Relaxed structures: In5GaSe6

Biaxial strain was applied to a sheet of In5GaSe6 in its plane. Positive strain is tensile. Only the atoms relaxed in the strained cells.

A sheet of In5GaSe6, relaxed in PBE+D3(BJ) (SIESTA):
12
Lattice="10.6359 0.0009 0 -0.7584 3.9433 0 0 0 18.423" pbc="T T F"
Se 2.172 0.418 6.542
Se 5.316 3.067 6.453
Se 9.231 1.775 6.659
Ga 0.037 0.007 7.795
In 6.832 1.314 7.814
In 3.028 2.627 7.817
In 0.022 0.004 10.446
In 6.822 1.312 10.612
In 3.06 2.633 10.616
Se 9.162 1.762 11.812
Se 2.248 0.432 11.893
Se 5.327 3.069 11.97

A sheet of In5GaSe6, -1.5% biaxial strain in its plane, relaxed in r2SCAN (VASP):
12
Lattice="10.4042 0.0015 0 -0.7416 3.8562 0 0 0 18.423" pbc="T T F"
Se 5.201 3 6.473
Se 2.125 0.409 6.564
Se 9.031 1.737 6.685
Ga 0.042 0.008 7.792
In 6.679 1.284 7.825
In 2.965 2.57 7.827
In 0.024 0.005 10.427
In 6.671 1.283 10.609
In 2.993 2.575 10.614
Se 8.965 1.724 11.784
Se 2.194 0.422 11.873
Se 5.21 3.001 11.954

A sheet of In5GaSe6, -1.5% biaxial strain in its plane, relaxed in PBEsol (VASP):
12
Lattice="10.3057 0.0003 0 -0.735 3.8219 0 0 0 18.423" pbc="T T F"
Se 5.152 2.972 6.466
Se 2.109 0.406 6.556
Se 8.943 1.72 6.672
Ga 0.04 0.008 7.799
In 6.613 1.272 7.838
In 2.94 2.547 7.84
In 0.023 0.004 10.415
In 6.606 1.27 10.6
In 2.965 2.552 10.604
Se 8.884 1.709 11.793
Se 2.169 0.417 11.881
Se 5.16 2.974 11.964

A sheet of In5GaSe6, -0.75% biaxial strain in its plane, relaxed in r2SCAN (VASP):
12
Lattice="10.4834 0.0015 0 -0.7473 3.8856 0 0 0 18.423" pbc="T T F"
Se 5.239 3.022 6.488
Se 2.137 0.411 6.579
Se 9.103 1.751 6.699
Ga 0.041 0.008 7.797
In 6.732 1.295 7.821
In 2.984 2.588 7.824
In 0.024 0.005 10.434
In 6.724 1.293 10.607
In 3.015 2.595 10.613
Se 9.032 1.737 11.772
Se 2.214 0.426 11.859
Se 5.25 3.024 11.935

A sheet of In5GaSe6, -0.75% biaxial strain in its plane, relaxed in PBEsol (VASP):
12
Lattice="10.3841 0.0003 0 -0.7406 3.851 0 0 0 18.423" pbc="T T F"
Se 5.191 2.995 6.48
Se 2.121 0.408 6.571
Se 9.016 1.734 6.688
Ga 0.04 0.008 7.807
In 6.667 1.282 7.833
In 2.96 2.566 7.836
In 0.021 0.004 10.424
In 6.658 1.28 10.597
In 2.986 2.571 10.602
Se 8.947 1.721 11.783
Se 2.189 0.421 11.866
Se 5.2 2.997 11.943

A sheet of In5GaSe6, +0.75% biaxial strain in its plane, relaxed in r2SCAN (VASP):
12
Lattice="10.6419 0.0015 0 -0.7585 3.9443 0 0 0 18.423" pbc="T T F"
Se 5.319 3.068 6.516
Se 2.165 0.416 6.609
Se 9.25 1.779 6.73
Ga 0.044 0.008 7.811
In 6.843 1.316 7.811
In 3.026 2.627 7.817
In 0.02 0.004 10.45
In 6.827 1.313 10.601
In 3.057 2.633 10.609
Se 9.16 1.762 11.75
Se 2.252 0.433 11.829
Se 5.328 3.07 11.895

A sheet of In5GaSe6, +0.75% biaxial strain in its plane, relaxed in PBEsol (VASP):
12
Lattice="10.5411 0.0003 0 -0.7518 3.9092 0 0 0 18.423" pbc="T T F"
Se 5.267 3.04 6.508
Se 2.146 0.413 6.602
Se 9.157 1.761 6.719
Ga 0.038 0.007 7.818
In 6.772 1.302 7.824
In 3 2.604 7.829
In 0.022 0.004 10.439
In 6.762 1.3 10.591
In 3.031 2.61 10.598
Se 2.23 0.429 11.837
Se 9.077 1.746 11.759
Se 5.279 3.042 11.904

A sheet of In5GaSe6, +1.5% biaxial strain in its plane, relaxed in r2SCAN (VASP):
12
Lattice="10.7211 0.0015 0 -0.7642 3.9737 0 0 0 18.423" pbc="T T F"
Se 5.358 3.091 6.531
Se 2.178 0.419 6.624
Se 9.321 1.793 6.745
Ga 0.043 0.008 7.816
In 6.896 1.326 7.807
In 3.046 2.646 7.815
In 0.019 0.004 10.455
In 6.879 1.323 10.599
In 3.08 2.653 10.608
Se 9.227 1.774 11.737
Se 2.271 0.437 11.814
Se 5.368 3.093 11.876

A sheet of In5GaSe6, +1.5% biaxial strain in its plane, relaxed in PBEsol (VASP):
12
Lattice="10.6195 0.0003 0 -0.7574 3.9383 0 0 0 18.423" pbc="T T F"
Se 5.306 3.062 6.523
Se 2.159 0.415 6.617
Se 9.229 1.775 6.734
Ga 0.039 0.007 7.824
In 6.827 1.313 7.819
In 3.019 2.623 7.826
In 0.02 0.004 10.445
In 6.814 1.31 10.589
In 3.053 2.629 10.597
Se 9.142 1.758 11.747
Se 2.249 0.433 11.821
Se 5.318 3.065 11.885

A sheet of In5GaSe6, +1.5% biaxial strain in its plane, relaxed in PBE+D3(BJ) (SIESTA):
12
Lattice="10.7953 0.0007 0 -0.7698 4.0027 0 0 0 18.423" pbc="T T F"
Se 5.395 3.113 6.482
Se 2.199 0.423 6.573
Se 9.377 1.803 6.689
Ga 0.036 0.007 7.807
In 6.941 1.335 7.805
In 3.068 2.665 7.81
In 0.02 0.004 10.459
In 6.927 1.332 10.607
In 3.104 2.672 10.613
Se 9.294 1.787 11.79
Se 2.287 0.44 11.863
Se 5.407 3.115 11.931
